Tetragonal Mn2Sn3Ge from first principles

The starting structure is that of ScSn2 (I41/amd), with Sc replaced by Mn, and the Sn on one of its sites replaced by Ge.

VASP relaxed the atoms and the lattice in PBE, with PBE PAW potentials (Mn_pv, Ge_d, Sn_d), a 520 eV cutoff, Gaussian smearing of 0.1 eV and 6×6×6 k-points along the computed cell's own vectors. The spins are collinear and spin–orbit coupling is left out, so no moment has an orbital part. An atom's moment is the part within a sphere round it, so the atoms' moments needn't add up to the cell's. In a test, such moments on V to Ni lay typically 0.2 to 0.4 μB from measured ordered moments. In a test, a search of spin orders like the one below ended with antiparallel spins for three in four known antiferromagnets, and with parallel ones for seven in eight ferromagnets.

Computing times, on virtual CPUs of a shared Intel Xeon server
Method | k-points | Work | Runs | Total CPU time
PBE (VASP) | 6×6×6 | 1 cell of 12 atoms, relaxed | 10 | 11 h
A total includes any relaxation, mostly from another method's geometry, and further runs for band edges, spin states, other properties or references, whose cells and meshes can differ.

A machine-learned potential finds that the relaxed structure, once disturbed, distorts and gains about 93 meV per atom or more. The PBE formation energy is against the pure elements, each relaxed by the same method, and has no fitted corrections. In a test on known compounds, such values lay typically 0.05 eV per atom from measured enthalpies, and over 0.18 in one case of ten.

Net spin moment of the 12-atom cell: PBE gives 13.95 μB
Formation energy: PBE gives 0.255 eV/atom
Volume: PBE gives 21.07 Å³ per atom

In PBE the state given has parallel spins, and no gap or one of under 0.1 eV. Its spins started with sizes of 4 μB on Mn. The crystal was first relaxed from a start with parallel spins, and two other patterns of signs were then tried at that geometry. The first state is the one given. The nearest other had antiparallel spins that cancel, and lay 32 meV per atom of Mn above it. An order that wasn't tried may lie lower. The relaxation kept the symmetry of the atoms and their starting spins. Any distortions of under 0.02 Å were then averaged out.

As the formation energy is positive, the crystal is unstable against its elements in this method.

The crystal is tetragonal, I41/amd (No. 141, origin choice 1), with a = 4.026 Å, c = 31.197 Å. These and the sites are of the conventional cell, and the computed one has 12 atoms.

Element | Site | Position | Spin moment in PBE (μB)
Mn | 8e | 0, 0, 0.3173 | 3.58
Ge | 4a | 0, 0, 0 | −0.06
Sn | 8e | 0, 0, 0.1605 | −0.08
Sn | 4b | 0, 0, 1/2 | −0.07